Relaxed structures: WTi2VC4

One point defect at a time was put into WTi2VC4: C vacancy (next to 3 Ti and 3 V); V-on-W antisite. The perfect cell has 32 atoms. Its lattice was held, and the atoms relaxed.

WTi2VC4 (R-3m), relaxed in r2SCAN+SOC:
{"group": "R-3m", "cell": {"a": 3.023, "c": 29.849}, "sites": [["C", "6c", 0, 0, 0.1272], ["C", "6c", 0, 0, 0.3759], ["Ti", "6c", 0, 0, 0.2478], ["V", "3b", 0, 0, 0.5], ["W", "3a", 0, 0, 0]]}

A neutral C vacancy (next to 3 Ti and 3 V) in WTi2VC4 (R-3m), 32-atom cell, relaxed in r2SCAN:
{"group": "R3m", "cell": {"a": 6.047, "c": 29.848}, "sites": [["C", "3a", 0, 0, 0.3769], ["C", "3a", 0, 0, 0.6243], ["C", "3a", 0, 0, 0.8726], ["C", "9b", 0.0029, 0.5014, 0.8721], ["C", "9b", 0.167, 0.3339, 0.7096], ["C", "9b", 0.1671, 0.3341, 0.9578], ["C", "9b", 0.1671, 0.3341, 0.4605], ["Ti", "3a", 0, 0, 0.2465], ["Ti", "3a", 0, 0, 0.7528], ["Ti", "9b", 0.0015, 0.5007, 0.2478], ["Ti", "9b", 0.1716, 0.3431, 0.0834], ["V", "3a", 0, 0, 0.4989], ["V", "9b", 0.0191, 0.5095, 0.5014], ["W", "3a", 0, 0, 0.0006], ["W", "9b", 0.168, 0.336, 0.334]]}

A neutral C vacancy (next to 3 Ti and 3 V) in WTi2VC4 (R-3m), 32-atom cell, relaxed in PBEsol:
{"group": "R3m", "cell": {"a": 6.008, "c": 29.644}, "sites": [["C", "3a", 0, 0, 0.3771], ["C", "3a", 0, 0, 0.6241], ["C", "3a", 0, 0, 0.8726], ["C", "9b", 0.0027, 0.5013, 0.872], ["C", "9b", 0.1669, 0.3339, 0.7099], ["C", "9b", 0.1671, 0.3342, 0.4606], ["C", "9b", 0.1671, 0.3342, 0.9575], ["Ti", "3a", 0, 0, 0.2465], ["Ti", "3a", 0, 0, 0.7528], ["Ti", "9b", 0.0012, 0.5006, 0.2477], ["Ti", "9b", 0.1715, 0.3429, 0.0836], ["V", "3a", 0, 0, 0.499], ["V", "9b", 0.0183, 0.5091, 0.5013], ["W", "3a", 0, 0, 0.0006], ["W", "9b", 0.1677, 0.3354, 0.334]]}

A neutral C vacancy (next to 3 Ti and 3 V) in WTi2VC4 (R-3m), 32-atom cell, relaxed in r2SCAN+SOC:
{"group": "R3m", "cell": {"a": 6.046, "c": 29.849}, "sites": [["C", "3a", 0, 0, 0.3769], ["C", "3a", 0, 0, 0.6243], ["C", "3a", 0, 0, 0.8727], ["C", "9b", 0.0029, 0.5014, 0.8721], ["C", "9b", 0.167, 0.3339, 0.7096], ["C", "9b", 0.1671, 0.3341, 0.9578], ["C", "9b", 0.1671, 0.3341, 0.4605], ["Ti", "3a", 0, 0, 0.2464], ["Ti", "3a", 0, 0, 0.7528], ["Ti", "9b", 0.0015, 0.5007, 0.2478], ["Ti", "9b", 0.1716, 0.3432, 0.0834], ["V", "3a", 0, 0, 0.4989], ["V", "9b", 0.019, 0.5095, 0.5014], ["W", "3a", 0, 0, 0.0006], ["W", "9b", 0.168, 0.336, 0.334]]}

A neutral V-on-W antisite in WTi2VC4 (R-3m), 32-atom cell, relaxed in r2SCAN:
{"group": "R-3m", "cell": {"a": 6.047, "c": 29.848}, "sites": [["C", "6c", 0, 0, 0.1271], ["C", "6c", 0, 0, 0.3758], ["C", "18h", 0.0003, 0.5002, 0.873], ["C", "18h", 0.0034, 0.5017, 0.6249], ["Ti", "6c", 0, 0, 0.2479], ["Ti", "18h", 0.0012, 0.5006, 0.7515], ["V", "3a", 0, 0, 0], ["V", "3b", 0, 0, 0.5], ["V", "9d", 0, 0.5, 0.5], ["W", "9e", 0, 0.5, 0]]}

A neutral V-on-W antisite in WTi2VC4 (R-3m), 32-atom cell, relaxed in PBEsol:
{"group": "R-3m", "cell": {"a": 6.008, "c": 29.644}, "sites": [["C", "6c", 0, 0, 0.1272], ["C", "6c", 0, 0, 0.376], ["C", "18h", 0.0004, 0.5002, 0.8729], ["C", "18h", 0.0042, 0.5021, 0.6247], ["Ti", "6c", 0, 0, 0.248], ["Ti", "18h", 0.0011, 0.5005, 0.7517], ["V", "3a", 0, 0, 0], ["V", "3b", 0, 0, 0.5], ["V", "9d", 0, 0.5, 0.5], ["W", "9e", 0, 0.5, 0]]}

A neutral V-on-W antisite in WTi2VC4 (R-3m), 32-atom cell, relaxed in r2SCAN+SOC:
{"group": "R-3m", "cell": {"a": 6.046, "c": 29.849}, "sites": [["C", "6c", 0, 0, 0.1271], ["C", "6c", 0, 0, 0.3758], ["C", "18h", 0.0003, 0.5002, 0.873], ["C", "18h", 0.0034, 0.5017, 0.6249], ["Ti", "6c", 0, 0, 0.2479], ["Ti", "18h", 0.0012, 0.5006, 0.7516], ["V", "3a", 0, 0, 0], ["V", "3b", 0, 0, 0.5], ["V", "9d", 0, 0.5, 0.5], ["W", "9e", 0, 0.5, 0]]}
